Relaxed structures: Cs2SnBr6

Films of Cs2SnBr6 with (111) faces were cut to different thicknesses. Each has the bulk's composition, and bare surfaces. The in-plane lattice was held at the bulk's, and all atoms relaxed.

The (111) surface of Cs2SnBr6 (Fm-3m), 6.2 Å film, relaxed in r2SCAN (VASP):
9
Lattice="7.7636 0 0 -3.8818 6.7234 0 0 0 16.1199" pbc="T T F"
Br 3.882 0.09 6.542
Br 2.019 3.317 6.542
Br 5.745 3.317 6.542
Cs 0 0 6.652
Sn 3.882 2.241 8.06
Cs 0 4.482 9.468
Br 2.019 1.165 9.578
Br 5.745 1.165 9.578
Br 3.882 4.393 9.578

The (111) surface of Cs2SnBr6 (Fm-3m), 12.5 Å film, relaxed in r2SCAN (VASP):
18
Lattice="7.7636 0 0 -3.8818 6.7234 0 0 0 22.3598" pbc="T T F"
Br 3.882 0.077 6.488
Br 2.008 3.323 6.488
Br 5.756 3.323 6.488
Cs 0 0 6.607
Sn 3.882 2.241 7.966
Br 2.032 1.173 9.523
Br 5.732 1.173 9.523
Br 3.882 4.377 9.523
Cs 0 4.482 9.596
Cs 3.882 2.241 12.764
Br 0 2.346 12.837
Br -1.85 5.55 12.837
Br 1.85 5.55 12.837
Sn 0 4.482 14.394
Cs 0 0 15.752
Br -1.874 3.4 15.872
Br 1.874 3.4 15.872
Br 0 6.646 15.872

The (111) surface of Cs2SnBr6 (Fm-3m), 18.7 Å film, relaxed in r2SCAN (VASP):
27
Lattice="7.7636 0 0 -3.8818 6.7234 0 0 0 28.5997" pbc="T T F"
Br 3.882 0.077 6.44
Br 2.008 3.323 6.44
Br 5.756 3.323 6.44
Cs 0 0 6.562
Sn 3.882 2.241 7.919
Br 2.032 1.173 9.476
Br 5.731 1.173 9.476
Br 3.882 4.377 9.476
Cs 0 4.482 9.548
Cs 3.882 2.241 12.716
Br 0 2.334 12.782
Br -1.86 5.556 12.782
Br 1.86 5.556 12.782
Sn 0 4.482 14.3
Br -1.86 3.408 15.818
Br 1.86 3.408 15.818
Br 0 6.63 15.818
Cs 0 0 15.883
Br 1.85 1.068 19.124
Br 5.914 1.068 19.124
Cs 0 4.482 19.052
Br 3.882 4.588 19.124
Sn 0 0 20.681
Cs 3.882 2.241 22.038
Br 0 2.164 22.16
Br -2.008 5.641 22.16
Br 2.008 5.641 22.16
